Relaxed structures: Sb

Films of Sb with (11-20) faces were cut to different thicknesses. Each has the bulk's composition, and bare surfaces. The in-plane lattice was held at the bulk's, and all atoms relaxed.

The (11-20) surface of Sb (R-3m), 17.5 Å film, relaxed in PBE (VASP):
16
Lattice="6.3414 0 0 -0.299 4.5788 0 0 0 28.3198" pbc="T T F"
Sb 1.415 0.052 6.695
Sb 4.628 4.526 6.695
Sb 1.559 2.267 8.59
Sb 4.483 2.312 8.59
Sb 1.427 0.089 10.983
Sb 4.615 4.49 10.983
Sb 1.578 2.222 13.014
Sb 4.465 2.356 13.014
Sb 1.444 0.067 15.306
Sb 4.599 4.512 15.306
Sb 1.594 2.2 17.337
Sb 4.448 2.379 17.337
Sb 1.462 0.022 19.729
Sb 4.58 4.556 19.729
Sb 1.606 2.237 21.625
Sb 4.436 2.342 21.625
